Computed properties of Bi3Sb5O14 (P1)

This crystal was derived from Bi4O7 (P-1) by replacing 62.5% of the Bi by Sb in an ordered pattern.

We optimised the atoms and lattice with plane-wave r2SCAN in VASP. We then ran the hybrid HSE06 (VASP) on the result. For comparison we relaxed it with PBEsol (VASP).

Computing times, on virtual CPUs of a shared Intel Xeon server
Method | k-points | One run
r2SCAN (VASP) | 4×4×3 | 4.1 min on 8 CPUs
PBEsol (VASP) | 4×4×3 | 4.2 min on 4 CPUs
TPSS (VASP) | 4×4×3 | 7 min on 6 CPUs
HSE06 (VASP) | 2×2×2 | 6.1 min on 16 CPUs
One run is the wall time to compute the 22-atom cell from scratch, at fixed geometry with those k-points, plus any analysis of its bands, orbitals and charges, which differs between methods.

Spin-orbit coupling is left out of the properties listed below, though the crystal holds Bi and Sb. Optical values are for the mean permittivity over polarisations, from direct transitions, broadened by 0.1 eV or more, and lack excitons, local fields and phonons. They have a k-mesh of their own (6×6×4), which can leave them a few per cent off. The onset of absorption is not the band gap. In tests on known crystals, it was typically 23% too low in PBEsol and 8% too low in r2SCAN.

Band gap (eV): r2SCAN gives 1.49, HSE06 gives 2.20, PBEsol gives 0.94
Formation energy (eV/atom): r2SCAN gives −1.363, PBEsol gives −1.313
Volume per atom (Å³): r2SCAN gives 15.37, PBEsol gives 15.02
Onset of strong absorption (10 per μm), in eV: r2SCAN gives 3.38

In r2SCAN the gap is indirect; the valence edge is mainly O p and Sb s; the conduction edge is mainly O p and Bi s. The machine-learned potential MACE-MPA-0+D3(BJ) has no result, as it relaxes the crystal to another structure.

The crystal is triclinic (P1). Its primitive cell in extended XYZ format, in Å:
22
Lattice="6.5857 0.0625 0.1234 1.6113 7.2617 0.1032 0.3088 2.584 7.1151" pbc="T T T"
O 2.51 8.849 5.698
O 6.114 1.335 1.666
O 2.659 6.576 3.997
O 5.914 3.307 3.465
O 1.659 5.761 1.303
O 6.708 4.392 6.157
O 2.073 1.779 2.97
O 6.621 7.945 4.514
O 1.945 0.464 0.234
O 6.529 9.605 7.143
O 3.99 4.605 5.131
O 4.402 5.167 2.184
O 3.733 2.592 0.856
O 4.715 7.084 6.284
Sb 6.557 0.14 0.136
Sb 2.568 4.922 2.836
Sb 5.85 5.042 4.481
Sb 3.029 6.022 6.204
Sb 3.361 0.721 1.635
Bi 1.803 8.547 3.703
Bi 5.594 3.684 1.09
Bi 5.074 9.161 5.512